Relaxed structures: BiSc2InN4

Biaxial strain was applied to BiSc2InN4 in the (001) plane. Positive strain is tensile. The atoms and the rest of the lattice relaxed, so that the only stress is the imposed one.

BiSc2InN4 (P4/mmm), -2% biaxial strain in the (001) plane, relaxed in PBEsol (GPAW):
{"group": "P4/mmm", "cell": {"a": 4.583, "c": 4.784}, "sites": [["Bi", "1b", 0, 0, 0.5], ["In", "1d", 0.5, 0.5, 0.5], ["N", "1a", 0, 0, 0], ["N", "1c", 0.5, 0.5, 0], ["N", "2e", 0, 0.5, 0.5], ["Sc", "2f", 0, 0.5, 0]]}

BiSc2InN4 (P4/mmm), -1% biaxial strain in the (001) plane, relaxed in PBEsol (GPAW):
{"group": "P4/mmm", "cell": {"a": 4.629, "c": 4.753}, "sites": [["Bi", "1b", 0, 0, 0.5], ["In", "1d", 0.5, 0.5, 0.5], ["N", "1a", 0, 0, 0], ["N", "1c", 0.5, 0.5, 0], ["N", "2e", 0, 0.5, 0.5], ["Sc", "2f", 0, 0.5, 0]]}

BiSc2InN4 (P4/mmm), +1% biaxial strain in the (001) plane, relaxed in PBEsol (GPAW):
{"group": "P4/mmm", "cell": {"a": 4.723, "c": 4.692}, "sites": [["Bi", "1b", 0, 0, 0.5], ["In", "1d", 0.5, 0.5, 0.5], ["N", "1a", 0, 0, 0], ["N", "1c", 0.5, 0.5, 0], ["N", "2e", 0, 0.5, 0.5], ["Sc", "2f", 0, 0.5, 0]]}

BiSc2InN4 (P4/mmm), +2% biaxial strain in the (001) plane, relaxed in PBEsol (GPAW):
{"group": "P4/mmm", "cell": {"a": 4.77, "c": 4.66}, "sites": [["Bi", "1b", 0, 0, 0.5], ["In", "1d", 0.5, 0.5, 0.5], ["N", "1a", 0, 0, 0], ["N", "1c", 0.5, 0.5, 0], ["N", "2e", 0, 0.5, 0.5], ["Sc", "2f", 0, 0.5, 0]]}

BiSc2InN4 (P4/mmm), +2% biaxial strain in the (001) plane, other dimensions held, relaxed in PBEsol (GPAW):
{"group": "P4/mmm", "cell": {"a": 4.77, "c": 4.722}, "sites": [["Bi", "1b", 0, 0, 0.5], ["In", "1d", 0.5, 0.5, 0.5], ["N", "1a", 0, 0, 0], ["N", "1c", 0.5, 0.5, 0], ["N", "2e", 0, 0.5, 0.5], ["Sc", "2f", 0, 0.5, 0]]}
